Relaxed structures: Ba2N2F

In Ba2N2F, every Ba atom was replaced by Ca or Sr. Each began in the structure of Ba2N2F, and the atoms and the lattice relaxed within its symmetry.

Ba2N2F (C2/c), relaxed in vdW-DF3-opt2 (Quantum ESPRESSO):
{"group": "C2/c", "cell": {"a": 13.884, "b": 4.158, "c": 7.04, "beta": 104.15}, "sites": [["Ba", "8f", 0.1277, 0.2025, 0.6427], ["F", "4e", 0, 0.2635, 0.25], ["N", "8f", 0.2217, 0.3572, 0.0253]]}

Ba2N2F (C2/c), relaxed in r2SCAN+D3(BJ)+SOC (our DFT code):
{"group": "C2/c", "cell": {"a": 13.793, "b": 4.156, "c": 7.004, "beta": 104.17}, "sites": [["Ba", "8f", 0.1276, 0.205, 0.6433], ["F", "4e", 0, 0.2627, 0.25], ["N", "8f", 0.222, 0.3568, 0.0252]]}

Ca2N2F (C2/c), relaxed in PBEsol (our DFT code):
{"group": "C2/c", "cell": {"a": 12.477, "b": 4.026, "c": 6.089, "beta": 108.44}, "sites": [["Ca", "8f", 0.1399, 0.1725, 0.1128], ["F", "4e", 0, 0.0636, 0.75], ["N", "8f", 0.219, 0.3749, 0.5161]]}

Ca2N2F (C2/c), relaxed in vdW-DF3-opt2 (Quantum ESPRESSO):
{"group": "C2/c", "cell": {"a": 12.473, "b": 4.049, "c": 6.126, "beta": 108.35}, "sites": [["Ca", "8f", 0.1395, 0.1725, 0.1141], ["F", "4e", 0, 0.0707, 0.75], ["N", "8f", 0.2184, 0.3751, 0.5163]]}

Ca2N2F (C2/c), relaxed in HSE06 (our DFT code):
{"group": "C2/c", "cell": {"a": 12.61, "b": 4.068, "c": 6.102, "beta": 108.58}, "sites": [["Ca", "8f", 0.1402, 0.1776, 0.1171], ["F", "4e", 0, 0.0677, 0.75], ["N", "8f", 0.2186, 0.371, 0.5164]]}

Sr2N2F (C2/c), relaxed in vdW-DF3-opt2 (Quantum ESPRESSO):
{"group": "C2/c", "cell": {"a": 13.431, "b": 4.224, "c": 6.54, "beta": 107.75}, "sites": [["F", "4e", 0, 0.0859, 0.75], ["N", "8f", 0.2213, 0.3699, 0.5168], ["Sr", "8f", 0.1379, 0.1769, 0.1145]]}

Sr2N2F (C2/c), relaxed in r2SCAN+D3(BJ)+SOC (our DFT code):
{"group": "C2/c", "cell": {"a": 13.37, "b": 4.221, "c": 6.524, "beta": 107.69}, "sites": [["F", "4e", 0, 0.0901, 0.75], ["N", "8f", 0.2211, 0.3683, 0.5166], ["Sr", "8f", 0.1376, 0.1777, 0.1156]]}

Sr2N2F (C2/c), relaxed in HSE06 (our DFT code):
{"group": "C2/c", "cell": {"a": 13.598, "b": 4.237, "c": 6.504, "beta": 108.01}, "sites": [["F", "4e", 0, 0.0796, 0.75], ["N", "8f", 0.2214, 0.3653, 0.517], ["Sr", "8f", 0.1388, 0.1819, 0.1173]]}

Ca2N2F (C2/c), held on the lattice of Ba2N2F, relaxed in r2SCAN (our DFT code):
{"group": "C2/c", "cell": {"a": 13.908, "b": 4.179, "c": 7.036, "beta": 104.27}, "sites": [["Ca", "8f", 0.1506, 0.2101, 0.6693], ["F", "4e", 0, 0.091, 0.75], ["N", "8f", 0.2241, 0.368, 0.0282]]}

Ca2N2F (C2/c), held on the lattice of Ba2N2F, relaxed in PBEsol (our DFT code):
{"group": "C2/c", "cell": {"a": 13.835, "b": 4.104, "c": 6.952, "beta": 104.23}, "sites": [["Ca", "8f", 0.1507, 0.2002, 0.6618], ["F", "4e", 0, 0.0859, 0.75], ["N", "8f", 0.2248, 0.3711, 0.0284]]}

Ca2N2F (C2/c), held on the lattice of Ba2N2F, relaxed in vdW-DF3-opt2 (Quantum ESPRESSO):
{"group": "C2/c", "cell": {"a": 13.883, "b": 4.158, "c": 7.041, "beta": 104.16}, "sites": [["Ca", "8f", 0.1507, 0.1988, 0.6611], ["F", "4e", 0, 0.0794, 0.75], ["N", "8f", 0.225, 0.3715, 0.0294]]}

Ca2N2F (C2/c), held on the lattice of Ba2N2F, relaxed in HSE06 (our DFT code):
{"group": "C2/c", "cell": {"a": 14.147, "b": 4.197, "c": 7.015, "beta": 104.92}, "sites": [["Ca", "8f", 0.1508, 0.2321, 0.1782], ["F", "4e", 0, 0.1355, 0.25], ["N", "8f", 0.2242, 0.3647, 0.5281]]}
